Relaxed structures: Al2NP

One point defect at a time was put into strained Al2NP: P vacancy; P interstitial; O interstitial. The perfect cell has 36 atoms. Its lattice was held, and the atoms relaxed.

Al2NP (P3m1), under -2% of biaxial strain in the (0001) plane (on the ordered crystal's own axes), relaxed in PBEsol (VASP):
{"group": "P3m1", "cell": {"a": 3.39, "c": 5.84}, "sites": [["Al", "1a", 0, 0, 0.4482], ["Al", "1c", "2/3", "1/3", 0.0365], ["N", "1a", 0, 0, 0.1224], ["P", "1c", "2/3", "1/3", 0.6329]]}

A neutral P vacancy in Al2NP (P3m1), under -2% of biaxial strain in the (0001) plane (on the ordered crystal's own axes), 36-atom cell, spin-polarized, relaxed in PBEsol (VASP):
{"group": "R3m", "cell": {"a": 10.171, "c": 17.519}, "sites": [["Al", "3a", 0, 0, 0.1274], ["Al", "3a", 0, 0, 0.4538], ["Al", "3a", 0, 0, 0.7877], ["Al", "9b", 0.1848, 0.0924, 0.5918], ["Al", "9b", 0.2203, 0.4405, 0.9287], ["Al", "9b", 0.2205, 0.1102, 0.9283], ["Al", "18c", 0.0004, 0.3335, 0.7905], ["N", "9b", 0.2216, 0.4432, 0.82], ["N", "9b", 0.2219, 0.111, 0.8195], ["N", "9b", 0.2219, 0.4439, 0.1496], ["P", "3a", 0, 0, 0.32], ["P", "3a", 0, 0, 0.9922], ["P", "18c", 0.0141, 0.3446, 0.3212]]}

A neutral P interstitial in Al2NP (P3m1), under -2% of biaxial strain in the (0001) plane (on the ordered crystal's own axes), 36-atom cell, relaxed in PBEsol (VASP):
37
Lattice="-5.0856 2.9362 -5.8398 -5.0856 -2.9362 5.8398 0 5.8724 5.8398" pbc="T T T"
P -6.782 2.008 -3.77
P -5.039 4.92 -3.453
Al -5.167 2.919 -2.488
N -5.014 2.935 -0.621
Al -3.338 2.03 -0.247
Al -5.041 4.92 -0.176
Al -6.497 1.794 -0.092
P -3.347 1.931 2.07
Al -3.832 -0.255 2.246
P -6.762 1.854 2.244
P -5.013 4.936 2.184
P -8.557 4.962 2.244
P -8.353 -0.772 2.342
Al -5.034 2.911 3.175
Al -6.777 5.93 3.175
Al -3.263 5.946 3.189
Al -1.751 2.874 3.352
Al -8.372 2.996 3.364
Al -6.346 -0.025 3.474
N -4.457 -0.616 3.972
N -5.038 2.987 5.046
N -6.713 5.889 5.046
N -3.303 5.923 5.092
P -3.385 0.003 5.238
N -1.66 2.999 5.219
N -6.801 0.065 5.308
N -8.393 2.984 5.257
Al -5.015 4.935 5.359
Al -1.606 4.903 5.593
Al -3.39 2.285 5.748
Al -6.703 2.022 5.79
Al -8.382 4.929 5.79
Al -5.305 -1.106 5.897
P -5.74 4.516 7.456
P -6.541 1.96 8.182
Al -4.89 3.325 9.314
N -5.04 2.886 11.148

A neutral O interstitial in Al2NP (P3m1), under -2% of biaxial strain in the (0001) plane (on the ordered crystal's own axes), 36-atom cell, relaxed in PBEsol (VASP):
37
Lattice="-5.0856 2.9362 -5.8398 -5.0856 -2.9362 5.8398 0 5.8724 5.8398" pbc="T T T"
P -3.35 1.971 -3.775
P -5.041 4.925 -3.779
P -6.781 1.956 -3.742
Al -5.041 2.965 -2.742
N -5.048 2.959 -0.864
Al -6.782 1.96 -0.552
Al -3.422 1.96 -0.268
Al -5.104 4.864 -0.255
O -6.799 2.003 1.127
P -5.126 -0.969 2.06
P -3.425 1.989 2.058
P -8.479 4.836 2.069
P -5.082 4.841 2.07
P -1.695 4.889 2.146
P -6.777 1.953 2.687
Al -3.438 0.029 3.094
Al -6.782 5.819 3.104
Al -1.691 2.898 3.16
Al -3.419 5.885 3.159
Al -6.779 -0.146 3.317
Al -8.593 2.999 3.337
Al -4.96 3.001 3.329
N -3.431 0.024 4.971
N -6.782 5.833 4.983
N -1.696 2.915 5.069
N -3.406 5.883 5.067
N -6.78 -0.056 5.185
N -8.532 2.967 5.201
N -5.032 2.965 5.195
Al -5.054 -0.975 5.574
Al -3.374 1.927 5.582
Al -6.781 1.959 5.623
Al -8.462 4.923 5.581
Al -5.101 4.921 5.576
Al -1.696 4.893 5.555
Al -5.054 2.947 8.999
N -5.07 2.947 10.907
